Relaxed structures: AgMgSb

In AgMgSb, one Sb atom in 8 was replaced by Si, Se or Bi. All runs used one cell of 24 atoms, in which the atoms and the lattice relaxed.

Si substituting for Sb in AgMgSb (P4/nmm), 1 in 8, relaxed in PBE (VASP):
{"group": "I4mm", "cell": {"a": 8.864, "c": 13.649}, "sites": [["Ag", "2a", 0, 0, 0.3297], ["Ag", "2a", 0, 0, 0.854], ["Ag", "4b", 0, 0.5, 0.3607], ["Ag", "8c", 0.2343, 0.2343, 0.1456], ["Mg", "8d", 0, 0.2448, 0.0008], ["Mg", "8d", 0, 0.2494, 0.5033], ["Sb", "2a", 0, 0, 0.6439], ["Sb", "4b", 0, 0.5, 0.1494], ["Sb", "8c", 0.2473, 0.2473, 0.3539], ["Si", "2a", 0, 0, 0.1372]]}

Se substituting for Sb in AgMgSb (P4/nmm), 1 in 8, relaxed in PBE (VASP):
{"group": "I4mm", "cell": {"a": 8.926, "c": 13.784}, "sites": [["Ag", "2a", 0, 0, 0.3574], ["Ag", "2a", 0, 0, 0.8504], ["Ag", "4b", 0, 0.5, 0.3573], ["Ag", "8c", 0.2371, 0.2371, 0.648], ["Mg", "8d", 0, 0.2509, 0.0034], ["Mg", "8d", 0, 0.2512, 0.499], ["Sb", "2a", 0, 0, 0.6414], ["Sb", "4b", 0, 0.5, 0.1466], ["Sb", "8c", 0.2489, 0.2489, 0.8566], ["Se", "2a", 0, 0, 0.1152]]}

Bi substituting for Sb in AgMgSb (P4/nmm), 1 in 8, relaxed in PBE (VASP):
{"group": "I4mm", "cell": {"a": 8.927, "c": 13.841}, "sites": [["Ag", "2a", 0, 0, 0.3661], ["Ag", "2a", 0, 0, 0.8575], ["Ag", "4b", 0, 0.5, 0.3556], ["Ag", "8c", 0.2482, 0.2482, 0.6425], ["Bi", "2a", 0, 0, 0.1515], ["Mg", "8d", 0, 0.2509, 0.998], ["Mg", "8d", 0, 0.2512, 0.5006], ["Sb", "2a", 0, 0, 0.6462], ["Sb", "4b", 0, 0.5, 0.1452], ["Sb", "8c", 0.2484, 0.2484, 0.3532]]}
